Relaxed structures: Zr2CoNiSi4

The amount of Hf in Zr2CoNiSi4 was varied, by putting it in place of one Zr atom (next to 2 Ni, 7 Si and 4 Zr) in cells of 32 and 16 atoms. In each cell the atoms and the lattice relaxed.

Hf substituting for Zr (next to 2 Ni, 7 Si and 4 Zr) in Zr2CoNiSi4 (Pm), 12.5% Hf, relaxed in PBEsol (VASP):
32
Lattice="-6.0049 0 -5.1009 6.203 0 -5.2888 0.099 -7.3682 -5.1949" pbc="T T T"
Si -0.663 -5.528 -12.525
Si 1.626 -5.533 -11.308
Ni 0.274 -3.685 -11.334
Co 0.083 -5.527 -9.492
Co 0.087 -1.841 -9.489
Si -1.207 -3.683 -9.403
Zr 3.027 -5.528 -9.029
Zr 3.027 -1.84 -9.021
Zr -3.077 -5.528 -8.927
Si 1.074 -3.685 -8.313
Si 1.074 0 -8.307
Si -5.03 -3.683 -8.219
Si -0.767 -5.531 -7.33
Si -0.762 -1.84 -7.33
Zr 3.39 -3.684 -6.615
Hf 3.393 0 -6.621
Zr -2.714 -3.684 -6.521
Zr -2.719 0 -6.524
Si 1.518 -5.528 -6.108
Ni 0.175 -3.683 -6.139
Si 1.527 -1.836 -6.113
Ni 0.169 0 -6.137
Si -4.586 -1.84 -6.014
Co -0.013 -5.527 -4.294
Co -0.016 -1.841 -4.297
Si 4.794 0 -4.32
Si -1.306 -3.685 -4.208
Si -1.31 0 -4.213
Zr 2.928 -1.84 -3.834
Si 0.972 0 -3.119
Si -0.866 -1.837 -2.135
Ni 0.062 0 -0.948

Hf substituting for Zr (next to 2 Ni, 7 Si and 4 Zr) in Zr2CoNiSi4 (Pm), 25% Hf, relaxed in PBEsol (VASP):
16
Lattice="-0.0991 3.6816 5.1942 -0.0991 -3.6816 5.1942 6.095 -3.6816 -0.0941" pbc="T T T"
Zr 2.824 -1.838 1.362
Si 0.876 0 2.087
Si 5.13 -1.834 2.965
Zr 3.183 -3.682 3.774
Hf 3.193 0 3.773
Si 1.326 -1.833 4.277
Ni -0.033 0 4.251
Si 1.326 1.833 4.277
Co 5.883 -5.522 6
Co 5.883 -1.841 6
Si 4.592 -3.682 6.081
Si 4.587 0 6.072
Zr 2.724 -1.843 6.556
Si 0.775 0 7.273
Si 5.031 -1.847 8.159
Ni -0.125 0 9.447
